Relaxed structures: SrCaO2

The crystal structure of SrCaO2 was changed from P-6m2 to Pnma or P4/mmm. The composition was held, and the atoms and the lattice relaxed within each structure's symmetry.

SrCaO2 (P-6m2), relaxed in PBEsol (Quantum ESPRESSO):
{"group": "P-6m2", "cell": {"a": 3.405, "c": 5.974}, "sites": [["Ca", "1b", 0, 0, 0.5], ["O", "2h", "1/3", "2/3", 0.2609], ["Sr", "1e", "2/3", "1/3", 0]]}

SrCaO2 (P4/mmm), relaxed in PBEsol (Quantum ESPRESSO):
{"group": "P4/mmm", "cell": {"a": 3.512, "c": 4.961}, "sites": [["Ca", "1b", 0, 0, 0.5], ["O", "1a", 0, 0, 0], ["O", "1d", 0.5, 0.5, 0.5], ["Sr", "1c", 0.5, 0.5, 0]]}
